Relaxed structures: HfAuAl

One point defect at a time was put into HfAuAl: Hf-on-Al antisite; Au-on-Al antisite; Al-on-Au antisite. The perfect cell has 48 atoms. Its lattice was held, and the atoms relaxed.

A neutral Hf-on-Al antisite in HfAuAl (F-43m), 48-atom cell, spin-polarized, relaxed in r2SCAN:
{"group": "I-43m", "cell": {"a": 12.5}, "sites": [["Al", "6b", 0, 0, 0.5], ["Al", "24g", 0.0015, 0.2503, 0.7497], ["Au", "8c", 0.1271, 0.1271, 0.8729], ["Au", "24g", 0.1244, 0.3748, 0.6252], ["Hf", "2a", 0, 0, 0], ["Hf", "8c", 0.2476, 0.2476, 0.2476], ["Hf", "12d", 0, 0.25, 0.5], ["Hf", "12e", 0, 0, 0.2536]]}

A neutral Hf-on-Al antisite in HfAuAl (F-43m), 48-atom cell, spin-polarized, relaxed in PBEsol:
{"group": "I-43m", "cell": {"a": 12.44}, "sites": [["Al", "6b", 0, 0, 0.5], ["Al", "24g", 0.0013, 0.2505, 0.7495], ["Au", "8c", 0.1273, 0.1273, 0.8727], ["Au", "24g", 0.1245, 0.3748, 0.6252], ["Hf", "2a", 0, 0, 0], ["Hf", "8c", 0.2475, 0.2475, 0.2475], ["Hf", "12d", 0, 0.25, 0.5], ["Hf", "12e", 0, 0, 0.2528]]}

A neutral Hf-on-Al antisite in HfAuAl (F-43m), 48-atom cell, spin-polarized, relaxed in r2SCAN+D3(BJ)-ATM:
{"group": "I-43m", "cell": {"a": 12.468}, "sites": [["Al", "6b", 0, 0, 0.5], ["Al", "24g", 0.0015, 0.2503, 0.7497], ["Au", "8c", 0.1272, 0.1272, 0.8728], ["Au", "24g", 0.1244, 0.3748, 0.6252], ["Hf", "2a", 0, 0, 0], ["Hf", "8c", 0.2475, 0.2475, 0.2475], ["Hf", "12d", 0, 0.25, 0.5], ["Hf", "12e", 0, 0, 0.2536]]}

A neutral Au-on-Al antisite in HfAuAl (F-43m), 48-atom cell, relaxed in r2SCAN:
{"group": "I-43m", "cell": {"a": 12.5}, "sites": [["Al", "6b", 0, 0, 0.5], ["Al", "24g", 0.002, 0.2512, 0.7488], ["Au", "2a", 0, 0, 0], ["Au", "8c", 0.1324, 0.1324, 0.8676], ["Au", "24g", 0.1232, 0.1232, 0.3739], ["Hf", "8c", 0.2457, 0.2457, 0.2457], ["Hf", "12d", 0, 0.25, 0.5], ["Hf", "12e", 0, 0, 0.2434]]}

A neutral Au-on-Al antisite in HfAuAl (F-43m), 48-atom cell, relaxed in PBEsol:
{"group": "I-43m", "cell": {"a": 12.44}, "sites": [["Al", "6b", 0, 0, 0.5], ["Al", "24g", 0.0019, 0.2513, 0.7487], ["Au", "2a", 0, 0, 0], ["Au", "8c", 0.1322, 0.1322, 0.8678], ["Au", "24g", 0.1231, 0.1231, 0.3739], ["Hf", "8c", 0.2458, 0.2458, 0.2458], ["Hf", "12d", 0, 0.25, 0.5], ["Hf", "12e", 0, 0, 0.2434]]}

A neutral Au-on-Al antisite in HfAuAl (F-43m), 48-atom cell, relaxed in r2SCAN+D3(BJ)-ATM:
{"group": "I-43m", "cell": {"a": 12.468}, "sites": [["Al", "6b", 0, 0, 0.5], ["Al", "24g", 0.002, 0.2513, 0.7487], ["Au", "2a", 0, 0, 0], ["Au", "8c", 0.1324, 0.1324, 0.8676], ["Au", "24g", 0.1231, 0.1231, 0.3739], ["Hf", "8c", 0.2456, 0.2456, 0.2456], ["Hf", "12d", 0, 0.25, 0.5], ["Hf", "12e", 0, 0, 0.2434]]}

A neutral Al-on-Au antisite in HfAuAl (F-43m), 48-atom cell, spin-polarized, relaxed in r2SCAN:
{"group": "I-43m", "cell": {"a": 12.5}, "sites": [["Al", "2a", 0, 0, 0], ["Al", "8c", 0.1249, 0.1249, 0.1249], ["Al", "24g", 0.125, 0.125, 0.625], ["Au", "6b", 0, 0, 0.5], ["Au", "24g", 0.0004, 0.2503, 0.2503], ["Hf", "8c", 0.1262, 0.1262, 0.8738], ["Hf", "24g", 0.1247, 0.3751, 0.6249]]}

A neutral Al-on-Au antisite in HfAuAl (F-43m), 48-atom cell, spin-polarized, relaxed in PBEsol:
{"group": "I-43m", "cell": {"a": 12.44}, "sites": [["Al", "2a", 0, 0, 0], ["Al", "8c", 0.1253, 0.1253, 0.1253], ["Al", "24g", 0.1249, 0.1249, 0.6251], ["Au", "6b", 0, 0, 0.5], ["Au", "24g", 0.0005, 0.2503, 0.2503], ["Hf", "8c", 0.1262, 0.1262, 0.8738], ["Hf", "24g", 0.1245, 0.375, 0.625]]}

A neutral Al-on-Au antisite in HfAuAl (F-43m), 48-atom cell, spin-polarized, relaxed in r2SCAN+D3(BJ)-ATM:
{"group": "I-43m", "cell": {"a": 12.468}, "sites": [["Al", "2a", 0, 0, 0], ["Al", "8c", 0.1249, 0.1249, 0.1249], ["Al", "24g", 0.125, 0.125, 0.6251], ["Au", "6b", 0, 0, 0.5], ["Au", "24g", 0.0004, 0.2503, 0.2503], ["Hf", "8c", 0.126, 0.126, 0.874], ["Hf", "24g", 0.1247, 0.3751, 0.6249]]}
